Computed properties of PdPt2TeS5 (Cm)

This crystal was modelled from Pt3TeS5 (Cm; itself made from PtS2 by substitution) by replacing 33.3% of the Pt by Pd in an ordered pattern.

How was it computed?
We optimised the atoms and lattice with plane-wave r2SCAN+D3(BJ) in our DFT code, keeping the symmetry. For comparison we relaxed it with the hybrid HSE06+D3(BJ) (our DFT code) and rVV10 (our DFT code).

Computing times, on virtual CPUs of a shared AMD EPYC server
Method | k-points | One run
r2SCAN+D3(BJ) (our DFT code) | 8×8×4 | 2.2 min on 1 CPU
rVV10 (our DFT code) | 8×8×4 | 96 s on 1 CPU
SCAN+rVV10 (VASP) | 8×8×4 | not given
LAK (VASP) | 8×8×4 | not given
HSE06+D3(BJ) (our DFT code) | 8×8×4 | 1.7 min on 6 CPUs
One run is the wall time to compute the 9-atom cell from scratch, at fixed geometry with those k-points, plus any analysis of its bands, orbitals and charges, which differs between methods.

Spin-orbit coupling is left out of the properties listed below, though the crystal holds Pt and Te. The formation energy's elemental references include the S8 molecule. HSE06+D3(BJ) (our DFT code): In tests on layered crystals, this functional made a layer's own lattice about 1% too small, and put the layers about 3% too close. The density of states is a broadened average over interpolated bands, and can be 20% or more from the value at the Fermi level itself.

Where are the atoms?
The crystal is monoclinic (Cm). Its primitive cell in extended XYZ format, in Å:
9
Lattice="-1.8088 0.7693 -6.0083 1.8088 0.7693 -6.0083 0 -8.1526 -0.1141" pbc="T T T"
S 0 -4.154 -8.549
S 0 -2.789 -0.357
S 0 -2.427 -3.502
S 0 -7.099 -4.558
S 0 0.49 -7.494
Te 0 -3.882 -12.027
Pd 0 1.509 -11.966
Pt 0 -4.73 -4.142
Pt 0 -1.837 -7.942

What does the calculation predict?
Property | r2SCAN+D3(BJ) | HSE06+D3(BJ) | rVV10
Band gap (eV) | 0.07 | 0.28 | 0.00
Formation energy (eV/atom) | −0.431 | −0.457 | −0.383
Volume per atom (Å³) | 19.72 | 18.65 | 20.67
Bulk modulus (GPa) | n/a | n/a | 44
Density of states within 0.4 eV of E_F (states/eV per atom) | n/a | n/a | 0.20
Shear modulus (GPa) | n/a | n/a | 30

What is known of its stability?
At 0 K, r2SCAN+D3(BJ) finds no imaginary vibration at the zone centre. Its r2SCAN+D3(BJ) energy of mixing from Pt3TeS5 and Pd3TeS5 in the Cm structure is −6 meV/atom.